Relaxed structures: NiAl3

In NiAl3, every Ni atom was replaced by Ti or Ag. Each began in the structure of NiAl3, and the atoms and the lattice relaxed within its symmetry.

NiAl3 (Pmmm), relaxed in PBEsol (our DFT code):
{"group": "Pmmm", "cell": {"a": 2.764, "b": 3.596, "c": 5.572}, "sites": [["Al", "1a", 0, 0, 0], ["Al", "2t", 0.5, 0.5, 0.269], ["Ni", "1c", 0, 0, 0.5]]}

NiAl3 (Pmmm), relaxed in SG4 (VASP):
{"group": "Pmmm", "cell": {"a": 2.769, "b": 3.61, "c": 5.545}, "sites": [["Al", "1a", 0, 0, 0], ["Al", "2t", 0.5, 0.5, 0.268], ["Ni", "1c", 0, 0, 0.5]]}

NiAl3 (Pmmm), relaxed in rev-vdW-DF2 (VASP):
{"group": "Pmmm", "cell": {"a": 2.78, "b": 3.635, "c": 5.573}, "sites": [["Al", "1a", 0, 0, 0], ["Al", "2t", 0.5, 0.5, 0.2679], ["Ni", "1c", 0, 0, 0.5]]}

TiAl3 (Pmmm), relaxed in r2SCAN (our DFT code):
{"group": "Pmmm", "cell": {"a": 2.96, "b": 3.933, "c": 5.507}, "sites": [["Al", "1a", 0, 0, 0], ["Al", "2t", 0.5, 0.5, 0.2562], ["Ti", "1c", 0, 0, 0.5]]}

TiAl3 (Pmmm), relaxed in PBEsol (our DFT code):
{"group": "Pmmm", "cell": {"a": 2.967, "b": 3.911, "c": 5.498}, "sites": [["Al", "1a", 0, 0, 0], ["Al", "2t", 0.5, 0.5, 0.2571], ["Ti", "1c", 0, 0, 0.5]]}

TiAl3 (Pmmm), relaxed in SG4 (VASP):
{"group": "Pmmm", "cell": {"a": 2.966, "b": 3.913, "c": 5.502}, "sites": [["Al", "1a", 0, 0, 0], ["Al", "2t", 0.5, 0.5, 0.2566], ["Ti", "1c", 0, 0, 0.5]]}

TiAl3 (Pmmm), relaxed in rev-vdW-DF2 (VASP):
{"group": "Pmmm", "cell": {"a": 2.989, "b": 3.931, "c": 5.509}, "sites": [["Al", "1a", 0, 0, 0], ["Al", "2t", 0.5, 0.5, 0.2571], ["Ti", "1c", 0, 0, 0.5]]}

TiAl3 (Pmmm), relaxed in SCAN (GPAW):
{"group": "Pmmm", "cell": {"a": 2.966, "b": 3.942, "c": 5.494}, "sites": [["Al", "1a", 0, 0, 0], ["Al", "2t", 0.5, 0.5, 0.2568], ["Ti", "1c", 0, 0, 0.5]]}

AgAl3 (Pmmm), relaxed in r2SCAN (our DFT code):
{"group": "Pmmm", "cell": {"a": 2.814, "b": 4.033, "c": 5.772}, "sites": [["Ag", "1c", 0, 0, 0.5], ["Al", "1a", 0, 0, 0], ["Al", "2t", 0.5, 0.5, 0.244]]}

AgAl3 (Pmmm), relaxed in PBEsol (our DFT code):
{"group": "Pmmm", "cell": {"a": 2.812, "b": 4.026, "c": 5.77}, "sites": [["Ag", "1c", 0, 0, 0.5], ["Al", "1a", 0, 0, 0], ["Al", "2t", 0.5, 0.5, 0.2464]]}

AgAl3 (Pmmm), relaxed in SG4 (VASP):
{"group": "Pmmm", "cell": {"a": 2.812, "b": 4.026, "c": 5.765}, "sites": [["Ag", "1c", 0, 0, 0.5], ["Al", "1a", 0, 0, 0], ["Al", "2t", 0.5, 0.5, 0.2464]]}

AgAl3 (Pmmm), relaxed in rev-vdW-DF2 (VASP):
{"group": "Pmmm", "cell": {"a": 2.831, "b": 4.052, "c": 5.822}, "sites": [["Ag", "1c", 0, 0, 0.5], ["Al", "1a", 0, 0, 0], ["Al", "2t", 0.5, 0.5, 0.2457]]}

AgAl3 (Pmmm), relaxed in SCAN (GPAW):
{"group": "Pmmm", "cell": {"a": 2.825, "b": 4.018, "c": 5.734}, "sites": [["Ag", "1c", 0, 0, 0.5], ["Al", "1a", 0, 0, 0], ["Al", "2t", 0.5, 0.5, 0.2458]]}

TiAl3 (Pmmm), held on the lattice of NiAl3, relaxed in r2SCAN (our DFT code):
{"group": "Pmmm", "cell": {"a": 2.775, "b": 3.621, "c": 5.485}, "sites": [["Al", "1a", 0, 0, 0], ["Al", "2t", 0.5, 0.5, 0.2486], ["Ti", "1c", 0, 0, 0.5]]}

TiAl3 (Pmmm), held on the lattice of NiAl3, relaxed in PBEsol (our DFT code):
{"group": "Pmmm", "cell": {"a": 2.764, "b": 3.594, "c": 5.575}, "sites": [["Al", "1a", 0, 0, 0], ["Al", "2t", 0.5, 0.5, 0.2487], ["Ti", "1c", 0, 0, 0.5]]}

TiAl3 (Pmmm), held on the lattice of NiAl3, relaxed in SG4 (VASP):
{"group": "Pmmm", "cell": {"a": 2.77, "b": 3.607, "c": 5.548}, "sites": [["Al", "1a", 0, 0, 0], ["Al", "2t", 0.5, 0.5, 0.2489], ["Ti", "1c", 0, 0, 0.5]]}

TiAl3 (Pmmm), held on the lattice of NiAl3, relaxed in rev-vdW-DF2 (VASP):
{"group": "Pmmm", "cell": {"a": 2.78, "b": 3.634, "c": 5.574}, "sites": [["Al", "1a", 0, 0, 0], ["Al", "2t", 0.5, 0.5, 0.2488], ["Ti", "1c", 0, 0, 0.5]]}

TiAl3 (Pmmm), held on the lattice of NiAl3, relaxed in SCAN (GPAW):
{"group": "Pmmm", "cell": {"a": 2.749, "b": 3.551, "c": 5.635}, "sites": [["Al", "1a", 0, 0, 0], ["Al", "2t", 0.5, 0.5, 0.2451], ["Ti", "1c", 0, 0, 0.5]]}
